Trigonal Li4TaBiNb2O12 from first principles

This crystal was derived from Li2TaNbO6 (R3; itself made from LiNbO3 by substitution) by replacing 50% of the Ta by Bi in an ordered pattern. Its cell repeats the parent's along one axis only, so it is a superlattice, whose gap and energy can be far from those of a well-mixed alloy.

Structure relaxed by PBEsol in our DFT code. Also run on that structure: the hybrid HSE06 (our DFT code). Relaxed separately: the machine-learned potential SevenNet-0.

Computing times, on virtual CPUs of a shared Intel Xeon (Granite Rapids) server
Method | k-points | One run
PBEsol (our DFT code) | 4×4×4 | 66 s on 1 CPU
r2SCAN (VASP) | 4×4×4 | not given
HSE06 (our DFT code) | 2×2×2 | 74 s on 1 CPU
SevenNet-0 | n/a | under 1 s on 1 CPU
One run is the wall time to compute the 20-atom cell from scratch, at fixed geometry with those k-points, plus any analysis of its bands, orbitals and charges, which differs between methods.

The HSE06 k-mesh misses a band edge, which was reached by a step of 0.08 eV along the PBEsol bands. Spin-orbit coupling is left out of the properties listed below, though the crystal holds Bi.

Property | Method and value
Band gap (eV) | PBEsol gives 1.99, HSE06 gives 3.40
Formation energy (eV/atom) | PBEsol gives −2.311, SevenNet-0 gives −2.235
Volume per atom (Å³) | PBEsol gives 10.75, SevenNet-0 gives 11.27
Bulk modulus (GPa) | PBEsol gives 118, SevenNet-0 gives 95

In PBEsol the gap is indirect; the valence edge is mainly O p; the conduction edge is mainly O p, Bi s and Nb d.

At 0 K, PBEsol finds no imaginary vibration at the zone centre.

data_Li4TaBiNb2O12
_symmetry_space_group_name_H-M 'R3'
_symmetry_Int_Tables_number 146
_cell_length_a 5.176
_cell_length_b 5.176
_cell_length_c 27.801
_cell_angle_alpha 90
_cell_angle_beta 90
_cell_angle_gamma 120
loop_
_atom_site_label
_atom_site_fract_x
_atom_site_fract_y
_atom_site_fract_z
Li1 0 0 0.3634
Li2 0 0 0.8592
Li3 0 0 0.1091
Li4 0 0 0.6073
O1 0.3281 0.2997 0.3028
O2 0.6273 0.0091 0.1331
O3 0.0373 0.3655 0.2164
O4 0.3226 0.0406 0.0512
Nb1 0 0 0.5006
Nb2 0 0 0.0027
Bi1 0 0 0.2517
Ta1 0 0 0.752